Relaxed structures: Sc4HfCu5

Films of Sc4HfCu5 were cut with (110) or (101) faces. Each has the bulk's composition, and bare surfaces. Indices refer to the conventional cell of the ordered crystal (P4/mmm). On the cubic axes of the simpler crystal in which Sc and Hf aren't told apart, (110) is of the type {110} and (101) is of the type {510}. The in-plane lattice was held at the bulk's, and all atoms relaxed.

Sc4HfCu5 (P4/mmm), relaxed in PBEsol:
{"group": "P4/mmm", "cell": {"a": 3.194, "c": 16.179}, "sites": [["Cu", "1d", 0.5, 0.5, 0.5], ["Cu", "2h", 0.5, 0.5, 0.0977], ["Cu", "2h", 0.5, 0.5, 0.3006], ["Hf", "1a", 0, 0, 0], ["Sc", "2g", 0, 0, 0.2006], ["Sc", "2g", 0, 0, 0.4002]]}

The (110) surface of Sc4HfCu5 (P4/mmm), 9.0 Å film, relaxed in r2SCAN:
40
Lattice="16.2949 0 0 0 4.5602 0 0 0 19.7763" pbc="T T F"
Hf 0 2.28 6.435
Sc 3.231 2.28 6.366
Sc 6.502 2.28 6.381
Sc 9.793 2.28 6.381
Sc 13.064 2.28 6.366
Cu 1.536 0 6.706
Cu 4.883 0 6.718
Cu 8.147 0 6.734
Cu 11.412 0 6.718
Cu 14.759 0 6.706
Cu 1.566 2.28 8.514
Cu 4.887 2.28 8.479
Cu 8.147 2.28 8.466
Cu 11.408 2.28 8.479
Cu 14.729 2.28 8.514
Hf 0 0 8.81
Sc 3.264 0 8.8
Sc 6.505 0 8.801
Sc 9.79 0 8.801
Sc 13.031 0 8.8
Hf 0 2.28 10.967
Sc 3.264 2.28 10.976
Sc 6.505 2.28 10.975
Sc 9.79 2.28 10.975
Sc 13.031 2.28 10.976
Cu 1.566 0 11.263
Cu 4.887 0 11.297
Cu 8.147 0 11.311
Cu 11.408 0 11.297
Cu 14.729 0 11.263
Cu 8.147 2.28 13.042
Cu 1.536 2.28 13.071
Cu 4.883 2.28 13.059
Cu 11.412 2.28 13.059
Cu 14.759 2.28 13.071
Hf 0 0 13.341
Sc 3.231 0 13.41
Sc 6.502 0 13.396
Sc 9.793 0 13.396
Sc 13.064 0 13.41

The (110) surface of Sc4HfCu5 (P4/mmm), 9.0 Å film, relaxed in PBEsol:
40
Lattice="16.1783 0 0 0 4.5176 0 0 0 19.7763" pbc="T T F"
Sc 3.22 2.259 6.355
Sc 6.462 2.259 6.397
Sc 9.716 2.259 6.397
Sc 12.958 2.259 6.355
Hf 0 2.259 6.629
Cu 4.87 0 6.731
Cu 11.308 0 6.731
Cu 1.559 0 6.766
Cu 8.089 0 6.755
Cu 14.619 0 6.766
Cu 4.827 2.259 8.474
Cu 8.089 2.259 8.485
Cu 11.351 2.259 8.474
Cu 1.734 2.259 8.569
Cu 14.444 2.259 8.569
Sc 3.275 0 8.804
Sc 6.473 0 8.814
Sc 9.706 0 8.814
Sc 12.903 0 8.804
Hf 0 0 8.872
Hf 0 2.259 10.904
Sc 3.275 2.259 10.972
Sc 6.473 2.259 10.962
Sc 9.706 2.259 10.962
Sc 12.903 2.259 10.972
Cu 1.734 0 11.207
Cu 14.444 0 11.207
Cu 4.827 0 11.302
Cu 8.089 0 11.291
Cu 11.351 0 11.302
Cu 1.559 2.259 13.01
Cu 4.87 2.259 13.046
Cu 8.089 2.259 13.021
Cu 11.308 2.259 13.046
Cu 14.619 2.259 13.01
Hf 0 0 13.147
Sc 3.22 0 13.421
Sc 6.462 0 13.379
Sc 9.716 0 13.379
Sc 12.958 0 13.421

The (101) surface of Sc4HfCu5 (P4/mmm), 9.4 Å film, relaxed in r2SCAN:
30
Lattice="16.6109 0 0 0 3.2245 0 0 0 21.7895" pbc="T T F"
Sc 9.48 0 6.649
Cu 1.521 1.612 6.646
Cu 4.104 1.612 7.099
Sc 12.789 0 7.246
Hf 16.098 0 7.659
Cu 7.92 1.612 8.052
Cu 10.839 1.612 8.258
Sc 2.535 0 8.508
Sc 5.84 0 8.738
Cu 14.316 1.612 8.923
Cu 0.471 1.612 9.629
Sc 9.033 0 9.817
Cu 3.97 1.612 10.119
Sc 12.218 0 10.244
Hf 15.365 0 10.895
Cu 7.059 1.612 10.895
Sc 1.9 0 11.546
Cu 10.148 1.612 11.67
Sc 5.085 0 11.973
Cu 13.647 1.612 12.16
Cu 16.413 1.612 12.866
Sc 8.278 0 13.051
Sc 11.583 0 13.281
Cu 3.279 1.612 13.532
Cu 6.198 1.612 13.737
Hf 14.631 0 14.13
Sc 1.329 0 14.544
Cu 10.014 1.612 14.69
Sc 4.638 0 15.14
Cu 12.597 1.612 15.144

The (101) surface of Sc4HfCu5 (P4/mmm), 9.4 Å film, relaxed in PBEsol:
30
Lattice="16.4906 0 0 0 3.1944 0 0 0 21.7895" pbc="T T F"
Sc 9.431 0 6.666
Cu 1.5 1.597 6.663
Cu 4.118 1.597 7.141
Sc 12.709 0 7.252
Hf 15.971 0 7.705
Cu 7.841 1.597 8.048
Cu 10.771 1.597 8.298
Sc 2.516 0 8.504
Sc 5.785 0 8.783
Cu 14.162 1.597 8.955
Cu 0.512 1.597 9.654
Sc 8.954 0 9.803
Sc 12.116 0 10.245
Cu 3.908 1.597 10.157
Hf 15.253 0 10.895
Cu 7.008 1.597 10.895
Sc 1.9 0 11.545
Cu 10.108 1.597 11.633
Sc 5.062 0 11.987
Cu 13.504 1.597 12.135
Cu 16.344 1.597 12.835
Sc 8.231 0 13.006
Sc 11.5 0 13.285
Cu 3.245 1.597 13.492
Cu 6.175 1.597 13.741
Hf 14.535 0 14.085
Sc 1.307 0 14.538
Cu 9.898 1.597 14.648
Sc 4.585 0 15.123
Cu 12.516 1.597 15.127
